Relaxed structures: CaAuF4

One point defect at a time was put into CaAuF4: F vacancy; Au vacancy; Ca-on-Au antisite. The perfect cell has 24 atoms. Its lattice was held, and the atoms relaxed.

CaAuF4 (I4/mcm), relaxed in r2SCAN:
{"group": "I4/mcm", "cell": {"a": 5.533, "c": 11.069}, "sites": [["Au", "4d", 0, 0.5, 0], ["Ca", "4a", 0, 0, 0.25], ["F", "16l", 0.1838, 0.3162, 0.3597]]}

CaAuF4 (I4/mcm), relaxed in PBEsol:
{"group": "I4/mcm", "cell": {"a": 5.536, "c": 10.983}, "sites": [["Au", "4d", 0, 0.5, 0], ["Ca", "4a", 0, 0, 0.25], ["F", "16l", 0.1833, 0.3167, 0.3593]]}

CaAuF4 (I4/mcm), relaxed in r2SCAN+D3(BJ)-ATM+SOC:
{"group": "I4/mcm", "cell": {"a": 5.513, "c": 11.069}, "sites": [["Au", "4d", 0, 0.5, 0], ["Ca", "4a", 0, 0, 0.25], ["F", "16l", 0.1844, 0.3156, 0.3598]]}

A neutral F vacancy in CaAuF4 (I4/mcm), 24-atom cell, relaxed in r2SCAN:
23
Lattice="-2.7667 -2.7667 -5.5345 -2.7667 -2.7667 5.5345 -5.5333 5.5333 0" pbc="T T T"
F -7.284 1.016 -3.96
F -3.661 -0.894 -3.937
Ca -2.772 -2.768 -2.752
Ca -5.534 -0.005 -2.752
F -7.298 -0.991 -1.561
F -9.291 1.002 -1.561
F -4.54 -1.773 -1.499
F -1.749 -1.069 -1.506
F -3.836 1.018 -1.506
F -6.548 1.752 -1.547
Au -8.288 0.012 0.023
Au -2.766 0.001 -0.005
Au -5.535 2.765 0.017
Au -5.454 -2.687 0.081
F -1.746 -1.021 1.531
F -3.788 1.02 1.531
F -6.556 1.744 1.545
F -7.292 -0.985 1.61
F -9.285 1.008 1.61
Ca -5.588 0.062 2.808
Ca -8.238 2.712 2.808
F -3.969 -1.202 3.421
F -7.263 1.037 4.043

A neutral F vacancy in CaAuF4 (I4/mcm), 24-atom cell, relaxed in PBEsol:
23
Lattice="-2.7682 -2.7682 -5.4915 -2.7682 -2.7682 5.4915 -5.5363 5.5363 0" pbc="T T T"
F -3.658 -0.89 -3.911
F -7.287 1.018 -3.922
Ca -2.769 -2.769 -2.729
Ca -5.537 -0.001 -2.729
F -4.55 -1.782 -1.487
F -1.758 -1.072 -1.492
F -7.303 -0.988 -1.549
F -9.292 1.002 -1.549
F -3.84 1.01 -1.492
F -6.547 1.757 -1.539
Au -8.29 0.015 0.025
Au -2.774 -0.006 0.002
Au -5.537 2.768 0.02
Au -5.461 -2.693 0.075
F -1.743 -1.016 1.526
F -3.784 1.026 1.526
F -6.556 1.749 1.537
F -7.293 -0.982 1.6
F -9.287 1.011 1.6
Ca -5.59 0.063 2.789
Ca -8.242 2.715 2.789
F -3.986 -1.218 3.353
F -7.268 1.037 4.012

A neutral F vacancy in CaAuF4 (I4/mcm), 24-atom cell, relaxed in r2SCAN+D3(BJ)-ATM+SOC:
23
Lattice="-2.7567 -2.7567 -5.5344 -2.7567 -2.7567 5.5344 -5.5135 5.5135 0" pbc="T T T"
F -7.256 1.014 -3.965
F -3.636 -0.88 -3.934
Ca -2.762 -2.76 -2.754
Ca -5.517 -0.005 -2.754
F -7.273 -0.99 -1.563
F -9.26 0.997 -1.563
F -4.522 -1.765 -1.497
F -1.739 -1.07 -1.51
F -3.827 1.017 -1.51
F -6.53 1.74 -1.547
Au -8.26 0.01 0.02
Au -2.757 0 -0.007
Au -5.517 2.753 0.014
Au -5.423 -2.666 0.088
F -1.741 -1.019 1.534
F -3.776 1.016 1.534
F -6.535 1.735 1.542
F -7.27 -0.983 1.609
F -9.254 1 1.609
Ca -5.566 0.056 2.804
Ca -8.215 2.704 2.804
F -3.948 -1.192 3.454
F -7.236 1.034 4.039

A neutral Au vacancy in CaAuF4 (I4/mcm), 24-atom cell, relaxed in r2SCAN:
{"group": "Cmmm", "cell": {"a": 7.825, "b": 11.069, "c": 7.825}, "sites": [["Au", "2a", 0, 0, 0], ["Au", "2b", 0, 0.5, 0], ["Au", "2d", 0, 0, 0.5], ["Ca", "8m", 0.25, 0.25, 0.278], ["F", "8n", 0, 0.1307, 0.3144], ["F", "8n", 0, 0.3684, 0.1706], ["F", "8p", 0.1763, 0.1327, 0], ["F", "8q", 0.2017, 0.3628, 0.5]]}

A neutral Au vacancy in CaAuF4 (I4/mcm), 24-atom cell, relaxed in PBEsol:
{"group": "Cmmm", "cell": {"a": 7.83, "b": 10.983, "c": 7.83}, "sites": [["Au", "2a", 0, 0, 0], ["Au", "2b", 0, 0.5, 0], ["Au", "2d", 0, 0, 0.5], ["Ca", "8m", 0.25, 0.25, 0.2804], ["F", "8n", 0, 0.1314, 0.3149], ["F", "8n", 0, 0.3673, 0.1712], ["F", "8p", 0.1756, 0.1317, 0], ["F", "8q", 0.2015, 0.3629, 0.5]]}

A neutral Au vacancy in CaAuF4 (I4/mcm), 24-atom cell, relaxed in r2SCAN+D3(BJ)-ATM+SOC:
{"group": "Cmmm", "cell": {"a": 7.797, "b": 11.069, "c": 7.797}, "sites": [["Au", "2a", 0, 0, 0], ["Au", "2b", 0, 0.5, 0], ["Au", "2d", 0, 0, 0.5], ["Ca", "8m", 0.25, 0.25, 0.2772], ["F", "8n", 0, 0.1305, 0.3135], ["F", "8n", 0, 0.3688, 0.1713], ["F", "8p", 0.1771, 0.1333, 0], ["F", "8q", 0.2022, 0.363, 0.5]]}

A neutral Ca-on-Au antisite in CaAuF4 (I4/mcm), 24-atom cell, relaxed in r2SCAN:
{"group": "Cmmm", "cell": {"a": 7.825, "b": 11.069, "c": 7.825}, "sites": [["Au", "2a", 0, 0, 0], ["Au", "2b", 0, 0.5, 0], ["Au", "2d", 0, 0, 0.5], ["Ca", "2c", 0, 0.5, 0.5], ["Ca", "8m", 0.25, 0.25, 0.2581], ["F", "8n", 0, 0.1345, 0.3145], ["F", "8n", 0, 0.3713, 0.2151], ["F", "8p", 0.1815, 0.1417, 0], ["F", "8q", 0.2024, 0.3625, 0.5]]}

A neutral Ca-on-Au antisite in CaAuF4 (I4/mcm), 24-atom cell, relaxed in PBEsol:
{"group": "Cmmm", "cell": {"a": 7.83, "b": 10.983, "c": 7.83}, "sites": [["Au", "2a", 0, 0, 0], ["Au", "2b", 0, 0.5, 0], ["Au", "2d", 0, 0, 0.5], ["Ca", "2c", 0, 0.5, 0.5], ["Ca", "8m", 0.25, 0.25, 0.2589], ["F", "8n", 0, 0.1362, 0.3149], ["F", "8n", 0, 0.372, 0.2133], ["F", "8p", 0.181, 0.1418, 0], ["F", "8q", 0.2005, 0.362, 0.5]]}

A neutral Ca-on-Au antisite in CaAuF4 (I4/mcm), 24-atom cell, relaxed in r2SCAN+D3(BJ)-ATM+SOC:
{"group": "Cmmm", "cell": {"a": 7.797, "b": 11.069, "c": 7.797}, "sites": [["Au", "2a", 0, 0, 0], ["Au", "2b", 0, 0.5, 0], ["Au", "2d", 0, 0, 0.5], ["Ca", "2c", 0, 0.5, 0.5], ["Ca", "8m", 0.25, 0.25, 0.2578], ["F", "8n", 0, 0.1351, 0.3132], ["F", "8n", 0, 0.3722, 0.2148], ["F", "8p", 0.1829, 0.1415, 0], ["F", "8q", 0.2026, 0.3625, 0.5]]}
